Relaxed structures: SnSb2S2Te2

The amount of Ag in SnSb2S2Te2 was varied, by putting it in place of one Sn atom in cells of 49 and 28 atoms. In each cell the atoms and the lattice relaxed.

SnSb2S2Te2 (R-3m), relaxed in PBEsol:
{"group": "R-3m", "cell": {"a": 4.11, "c": 37.562}, "sites": [["S", "6c", 0, 0, 0.2929], ["Sb", "6c", 0, 0, 0.1367], ["Sn", "3a", 0, 0, 0], ["Te", "6c", 0, 0, 0.4232]]}

Ag substituting for Sn in SnSb2S2Te2 (R-3m), 14.3% Ag, relaxed in r2SCAN:
{"group": "R-3", "cell": {"a": 10.963, "c": 37.875}, "sites": [["Ag", "3a", 0, 0, 0], ["S", "6c", 0, 0, 0.2942], ["S", "18f", 0.047, 0.8083, 0.3726], ["S", "18f", 0.0479, 0.8087, 0.9613], ["Sb", "6c", 0, 0, 0.1362], ["Sb", "18f", 0.0461, 0.8084, 0.8028], ["Sb", "18f", 0.0483, 0.8093, 0.5301], ["Sn", "18f", 0.0518, 0.8083, 0.6668], ["Te", "6c", 0, 0, 0.4239], ["Te", "18f", 0.0472, 0.8102, 0.0899], ["Te", "18f", 0.0474, 0.8097, 0.2431]]}

Ag substituting for Sn in SnSb2S2Te2 (R-3m), 14.3% Ag, relaxed in PBEsol:
{"group": "R-3", "cell": {"a": 10.828, "c": 37.378}, "sites": [["Ag", "3a", 0, 0, 0], ["S", "6c", 0, 0, 0.2937], ["S", "18f", 0.0467, 0.2337, 0.9607], ["S", "18f", 0.0485, 0.2385, 0.3732], ["Sb", "6c", 0, 0, 0.1366], ["Sb", "18f", 0.0467, 0.2388, 0.803], ["Sb", "18f", 0.0493, 0.2397, 0.5301], ["Sn", "18f", 0.0512, 0.2426, 0.6668], ["Te", "6c", 0, 0, 0.4231], ["Te", "18f", 0.0466, 0.2381, 0.2439], ["Te", "18f", 0.0471, 0.2361, 0.0887]]}

Ag substituting for Sn in SnSb2S2Te2 (R-3m), 25% Ag, relaxed in r2SCAN:
{"group": "R-3m", "cell": {"a": 8.249, "c": 37.843}, "sites": [["Ag", "3a", 0, 0, 0], ["S", "6c", 0, 0, 0.2942], ["S", "18h", 0.0033, 0.5017, 0.2952], ["Sb", "6c", 0, 0, 0.1373], ["Sb", "18h", 0.0032, 0.5016, 0.1358], ["Sn", "9e", 0, 0.5, 0], ["Te", "6c", 0, 0, 0.4215], ["Te", "18h", 0.0024, 0.5012, 0.5765]]}

Ag substituting for Sn in SnSb2S2Te2 (R-3m), 25% Ag, relaxed in PBEsol:
{"group": "R-3m", "cell": {"a": 8.14, "c": 37.371}, "sites": [["Ag", "3a", 0, 0, 0], ["S", "6c", 0, 0, 0.2935], ["S", "18h", 0.0036, 0.5018, 0.7052], ["Sb", "6c", 0, 0, 0.1375], ["Sb", "18h", 0.003, 0.5015, 0.1361], ["Sn", "9e", 0, 0.5, 0], ["Te", "6c", 0, 0, 0.4208], ["Te", "18h", 0.003, 0.5015, 0.5775]]}
